Orthorhombic GdFeO3 from first principles

The starting structure is Materials Project mp-600576.

VASP relaxed the atoms and the lattice in PBE+U, with PBE PAW potentials (O, Fe_pv, Gd), a 520 eV cutoff, Gaussian smearing of 0.05 eV, U = 5.3 eV on Fe d, U = 6 eV on Gd f and 4×3×4 k-points along the computed cell's own vectors. The spins are collinear and spin–orbit coupling is left out, so no moment has an orbital part. An atom's moment is the part within a sphere round it, so the atoms' moments needn't add up to the cell's. In a test, such moments on V to Ni lay typically 0.2 to 0.4 μB from measured ordered moments. In a test, a search of spin orders like the one below ended with antiparallel spins for three in four known antiferromagnets, and with parallel ones for seven in eight ferromagnets.

Computing times, on virtual CPUs of a shared server
Method | k-points | Work | Runs | Total CPU time
PBE+U (VASP) | 4×3×4 | 1 cell of 20 atoms, relaxed | 6 | 6.4 h
A total includes any relaxation, mostly from another method's geometry, and further runs for band edges, spin states, other properties or references, whose cells and meshes can differ.

The PBE+U formation energy is against the pure elements, each relaxed by the same method but with no U on Fe. It includes the fitted corrections of Wang et al. (2021) that the Materials Project uses: −0.687 eV for each O and −2.256 eV for each Fe. In a test on known compounds, such values lay typically 0.05 eV per atom from measured enthalpies, and over 0.18 in one case of ten. It doesn't show whether the crystal is stable against other compounds.

The crystal is orthorhombic (Pnma). Its 20-atom cell in JSON:
{"lattice_angstrom": [[5.6659, 0.0, 0.0], [0.0, 7.7579, 0.0], [0.0, 0.0, 5.3928]], "species": ["O", "O", "O", "O", "O", "O", "O", "O", "O", "O", "O", "O", "Fe", "Fe", "Fe", "Fe", "Gd", "Gd", "Gd", "Gd"], "fractional": [[0.699, 0.5547, 0.3026], [0.9643, 0.25, 0.395], [0.199, 0.9453, 0.1974], [0.301, 0.0547, 0.6974], [0.301, 0.4453, 0.6974], [0.801, 0.4453, 0.8026], [0.699, 0.9453, 0.3026], [0.199, 0.5547, 0.1974], [0.5357, 0.75, 0.895], [0.0357, 0.75, 0.605], [0.801, 0.0547, 0.8026], [0.4643, 0.25, 0.105], [0.5, 0.0, 0.0], [0.0, 0.5, 0.5], [0.0, 0.0, 0.5], [0.5, 0.5, 0.0], [0.0639, 0.25, 0.9828], [0.4361, 0.75, 0.4828], [0.5639, 0.25, 0.5172], [0.9361, 0.75, 0.0172]]}

Spin moments in μB, in the same order of atoms:
PBE+U: 0.00 0.00 −0.01 0.01 0.00 0.00 0.01 0.00 0.00 0.00 −0.01 0.00 4.22 4.22 −4.22 −4.22 6.84 −6.84 −6.84 6.84

Net spin moment of the 20-atom cell: PBE+U gives 0.00 μB
Formation energy: PBE+U gives −2.832 eV/atom
Volume: PBE+U gives 11.85 Å³ per atom

In PBE+U the state given has antiparallel spins that cancel, and a gap at the computed k-points. Its spins started with sizes of 5 μB on Fe and 7 μB on Gd. The crystal was first relaxed from a start with parallel spins, and two other patterns of signs were then tried at that geometry. The lower lay 89 meV per atom of Fe or Gd below the first state, so it was relaxed in its turn and is the one given. The first had parallel spins, with a net moment of 48.00 μB for this cell. An order that wasn't tried may lie lower. The relaxation kept the symmetry of the atoms and their starting spins. Any distortions of under 0.02 Å were then averaged out.

The measured lattice constant c is 5.349 Å (Blasco et al., 2006; the middle of 3 reports), while PBE+U gives 5.393 Å. The measured lattice constant a is 5.5996 Å at 293 K (Mendes et al., 2025; the middle of 3 reports), while PBE+U gives 5.666 Å. The measured lattice constant b is 7.6687 Å (Blasco et al., 2006; the middle of 3 reports), while PBE+U gives 7.758 Å. The measured magnetic order is antiferromagnetic (quoted by Mendes et al., 2025). The measured formation enthalpy is −2.82 eV/atom at 298 K (quoted by Petrov, 2015; it is an enthalpy at finite temperature), while PBE+U gives −2.832 eV/atom.